Relaxed structures: Ni3Sn2S2

Biaxial strain was applied to Ni3Sn2S2 in the (11-20) plane. Positive strain is tensile. The atoms and the rest of the lattice relaxed, so that the only stress is the imposed one.

Ni3Sn2S2 (R-3m), relaxed in vdW-DF2 (SIESTA):
{"group": "R-3m", "cell": {"a": 5.942, "c": 13.652}, "sites": [["Ni", "9e", 0, 0.5, 0], ["S", "6c", 0, 0, 0.2273], ["Sn", "3a", 0, 0, 0], ["Sn", "3b", 0, 0, 0.5]]}

Ni3Sn2S2 (R-3m), +1% biaxial strain in the (11-20) plane, relaxed in PBEsol (VASP):
{"group": "C2/m", "cell": {"a": 9.329, "b": 5.37, "c": 5.408, "beta": 124.43}, "sites": [["Ni", "2b", 0, 0.5, 0], ["Ni", "4f", 0.25, 0.25, 0.5], ["S", "4i", 0.2206, 0, 0.783], ["Sn", "2a", 0, 0, 0], ["Sn", "2d", 0, 0.5, 0.5]]}

Ni3Sn2S2 (R-3m), +1% biaxial strain in the (11-20) plane, relaxed in vdW-DF2 (SIESTA):
{"group": "C2/m", "cell": {"a": 9.825, "b": 5.879, "c": 5.757, "beta": 122.34}, "sites": [["Ni", "2b", 0, 0.5, 0], ["Ni", "4f", 0.25, 0.25, 0.5], ["S", "4i", 0.2292, 0, 0.7746], ["Sn", "2a", 0, 0, 0], ["Sn", "2d", 0, 0.5, 0.5]]}

Ni3Sn2S2 (R-3m), +2% biaxial strain in the (11-20) plane, relaxed in PBEsol (VASP):
{"group": "C2/m", "cell": {"a": 9.421, "b": 5.324, "c": 5.462, "beta": 124.43}, "sites": [["Ni", "2b", 0, 0.5, 0], ["Ni", "4f", 0.25, 0.25, 0.5], ["S", "4i", 0.2226, 0, 0.7845], ["Sn", "2a", 0, 0, 0], ["Sn", "2d", 0, 0.5, 0.5]]}

Ni3Sn2S2 (R-3m), +2% biaxial strain in the (11-20) plane, relaxed in vdW-DF2 (SIESTA):
{"group": "C2/m", "cell": {"a": 9.923, "b": 5.812, "c": 5.814, "beta": 122.34}, "sites": [["Ni", "2b", 0, 0.5, 0], ["Ni", "4f", 0.25, 0.25, 0.5], ["S", "4i", 0.2312, 0, 0.7764], ["Sn", "2a", 0, 0, 0], ["Sn", "2d", 0, 0.5, 0.5]]}

Ni3Sn2S2 (R-3m), +3% biaxial strain in the (11-20) plane, relaxed in PBEsol (VASP):
{"group": "C2/m", "cell": {"a": 9.514, "b": 5.281, "c": 5.516, "beta": 124.43}, "sites": [["Ni", "2b", 0, 0.5, 0], ["Ni", "4f", 0.25, 0.25, 0.5], ["S", "4i", 0.2245, 0, 0.7856], ["Sn", "2a", 0, 0, 0], ["Sn", "2d", 0, 0.5, 0.5]]}

Ni3Sn2S2 (R-3m), +3% biaxial strain in the (11-20) plane, relaxed in vdW-DF2 (SIESTA):
{"group": "C2/m", "cell": {"a": 10.02, "b": 5.749, "c": 5.871, "beta": 122.34}, "sites": [["Ni", "2b", 0, 0.5, 0], ["Ni", "4f", 0.25, 0.25, 0.5], ["S", "4i", 0.2331, 0, 0.7778], ["Sn", "2a", 0, 0, 0], ["Sn", "2d", 0, 0.5, 0.5]]}

Ni3Sn2S2 (R-3m), +3% biaxial strain in the (11-20) plane, other dimensions held, relaxed in PBEsol (VASP):
{"group": "C2/m", "cell": {"a": 9.514, "b": 5.421, "c": 5.516, "beta": 124.43}, "sites": [["Ni", "2b", 0, 0.5, 0], ["Ni", "4f", 0.25, 0.25, 0.5], ["S", "4i", 0.2246, 0, 0.7809], ["Sn", "2a", 0, 0, 0], ["Sn", "2d", 0, 0.5, 0.5]]}

Ni3Sn2S2 (R-3m), +3% biaxial strain in the (11-20) plane, other dimensions held, relaxed in vdW-DF2 (SIESTA):
{"group": "C2/m", "cell": {"a": 10.02, "b": 5.942, "c": 5.871, "beta": 122.34}, "sites": [["Ni", "2b", 0, 0.5, 0], ["Ni", "4f", 0.25, 0.25, 0.5], ["S", "4i", 0.2334, 0, 0.7721], ["Sn", "2a", 0, 0, 0], ["Sn", "2d", 0, 0.5, 0.5]]}
